Relaxed structures: Ge3C

Biaxial strain was applied to Ge3C in the (0001) plane. Positive strain is tensile. The atoms and the rest of the lattice relaxed, so that the only stress is the imposed one.

Ge3C (P3m1), relaxed in r2SCAN (VASP):
{"group": "P3m1", "cell": {"a": 3.611, "c": 6.102}, "sites": [["C", "1a", 0, 0, 0.066], ["Ge", "1a", 0, 0, 0.3964], ["Ge", "1b", "1/3", "2/3", 0.5682], ["Ge", "1b", "1/3", "2/3", 0.9694]]}

Ge3C (P3m1), -1.6% biaxial strain in the (0001) plane, relaxed in PBE (VASP):
{"group": "P3m1", "cell": {"a": 3.582, "c": 6.213}, "sites": [["C", "1a", 0, 0, 0.0664], ["Ge", "1a", 0, 0, 0.3911], ["Ge", "1b", "1/3", "2/3", 0.5714], ["Ge", "1b", "1/3", "2/3", 0.9711]]}

Ge3C (P3m1), -1.6% biaxial strain in the (0001) plane, relaxed in r2SCAN (VASP):
{"group": "P3m1", "cell": {"a": 3.553, "c": 6.139}, "sites": [["C", "1a", 0, 0, 0.0659], ["Ge", "1a", 0, 0, 0.3939], ["Ge", "1b", "1/3", "2/3", 0.5708], ["Ge", "1b", "1/3", "2/3", 0.9694]]}

Ge3C (P3m1), -0.8% biaxial strain in the (0001) plane, relaxed in PBE (VASP):
{"group": "P3m1", "cell": {"a": 3.611, "c": 6.189}, "sites": [["C", "1a", 0, 0, 0.0663], ["Ge", "1a", 0, 0, 0.3925], ["Ge", "1b", "1/3", "2/3", 0.5699], ["Ge", "1b", "1/3", "2/3", 0.9712]]}

Ge3C (P3m1), -0.8% biaxial strain in the (0001) plane, relaxed in r2SCAN (VASP):
{"group": "P3m1", "cell": {"a": 3.582, "c": 6.119}, "sites": [["C", "1a", 0, 0, 0.066], ["Ge", "1a", 0, 0, 0.3952], ["Ge", "1b", "1/3", "2/3", 0.5695], ["Ge", "1b", "1/3", "2/3", 0.9694]]}

Ge3C (P3m1), +0.8% biaxial strain in the (0001) plane, relaxed in PBE (VASP):
{"group": "P3m1", "cell": {"a": 3.669, "c": 6.154}, "sites": [["C", "1a", 0, 0, 0.0661], ["Ge", "1a", 0, 0, 0.3946], ["Ge", "1b", "1/3", "2/3", 0.5676], ["Ge", "1b", "1/3", "2/3", 0.9717]]}

Ge3C (P3m1), +0.8% biaxial strain in the (0001) plane, relaxed in r2SCAN (VASP):
{"group": "P3m1", "cell": {"a": 3.64, "c": 6.086}, "sites": [["C", "1a", 0, 0, 0.0661], ["Ge", "1a", 0, 0, 0.3976], ["Ge", "1b", "1/3", "2/3", 0.567], ["Ge", "1b", "1/3", "2/3", 0.9693]]}

Ge3C (P3m1), +1.6% biaxial strain in the (0001) plane, relaxed in PBE (VASP):
{"group": "P3m1", "cell": {"a": 3.698, "c": 6.139}, "sites": [["C", "1a", 0, 0, 0.0662], ["Ge", "1a", 0, 0, 0.3956], ["Ge", "1b", "1/3", "2/3", 0.5664], ["Ge", "1b", "1/3", "2/3", 0.9718]]}

Ge3C (P3m1), +1.6% biaxial strain in the (0001) plane, relaxed in r2SCAN (VASP):
{"group": "P3m1", "cell": {"a": 3.669, "c": 6.072}, "sites": [["C", "1a", 0, 0, 0.0662], ["Ge", "1a", 0, 0, 0.3986], ["Ge", "1b", "1/3", "2/3", 0.5658], ["Ge", "1b", "1/3", "2/3", 0.9693]]}

Ge3C (P3m1), +1.6% biaxial strain in the (0001) plane, other dimensions held, relaxed in PBE (VASP):
{"group": "P3m1", "cell": {"a": 3.698, "c": 6.168}, "sites": [["C", "1a", 0, 0, 0.0665], ["Ge", "1a", 0, 0, 0.3952], ["Ge", "1b", "1/3", "2/3", 0.5665], ["Ge", "1b", "1/3", "2/3", 0.9718]]}

Ge3C (P3m1), +1.6% biaxial strain in the (0001) plane, other dimensions held, relaxed in r2SCAN (VASP):
{"group": "P3m1", "cell": {"a": 3.669, "c": 6.103}, "sites": [["C", "1a", 0, 0, 0.0666], ["Ge", "1a", 0, 0, 0.3982], ["Ge", "1b", "1/3", "2/3", 0.5659], ["Ge", "1b", "1/3", "2/3", 0.9693]]}
